Crystal record: AgAu4Sn (C2/m)

This crystal was modelled from Ag5Sn (C2/m) by replacing 80% of the Ag by Au in an ordered pattern.

VASP relaxed the cell in r2SCAN, with PBE PAW potentials (Ag, Sn_d, Au), a 450 eV cutoff, Gaussian smearing of 0.1 eV. A copy was also relaxed with PBEsol (VASP).

Computing times, on virtual CPUs of a shared Intel Xeon server
Method | k-points | One run
r2SCAN (VASP) | 9×9×8 | 5.8 min on 2 CPUs
PBEsol (VASP) | 9×9×8 | 3.3 min on 1 CPU
mTASK (VASP) | 9×9×8 | 27 min on 2 CPUs
One run is the wall time to compute the 6-atom cell from scratch, at fixed geometry with those k-points, plus any analysis of its bands, orbitals and charges, which differs between methods.

Optical values are for the mean permittivity over polarisations, from direct transitions, broadened by 0.1 eV or more, and lack excitons, local fields and phonons. They have a k-mesh of their own (14×14×14), which can leave them a few per cent off. Free electrons have Gaussian fillings of 0.2 eV here, and an assumed damping of 0.1 eV. In tests on known metals, the reflectance of orange or red light was typically 5 points off, but up to 30 in coloured ones such as copper and gold. In tests on known crystals, the index and extinction at 193 nm were typically 0.1 off, and at times 0.6. The density of states is a broadened average over interpolated bands, and can be 20% or more from the value at the Fermi level itself.

The crystal is monoclinic (C2/m). Its primitive cell in POSCAR format:
AgAu4Sn
1.0
2.5418 -4.4567 -0.0302
2.5418 4.4567 -0.0302
-1.3374 0 4.8955
Ag Au Sn
1 4 1
Direct
0 0 0
0.6676 0.3324 0
0.3324 0.6676 0
0.8355 0.1645 0.5
0.1645 0.8355 0.5
0.5 0.5 0.5

Property | r2SCAN | PBEsol
Formation energy (eV/atom) | −0.036 | −0.075
Volume per atom (Å³) | 18.43 | 17.82
Reflectance at 589 nm (%) | 73.9 | 72.8
Refractive index at 589 nm | 1.73 | 1.70
Extinction coefficient at 193 nm | 1.61 | 1.68
Density of states within 0.4 eV of E_F (states/eV per atom) | 0.26 | 0.27

It has no band gap in r2SCAN.

Its r2SCAN energy of mixing from Ag5Sn and Au5Sn in the C2/m structure is −38 meV/atom.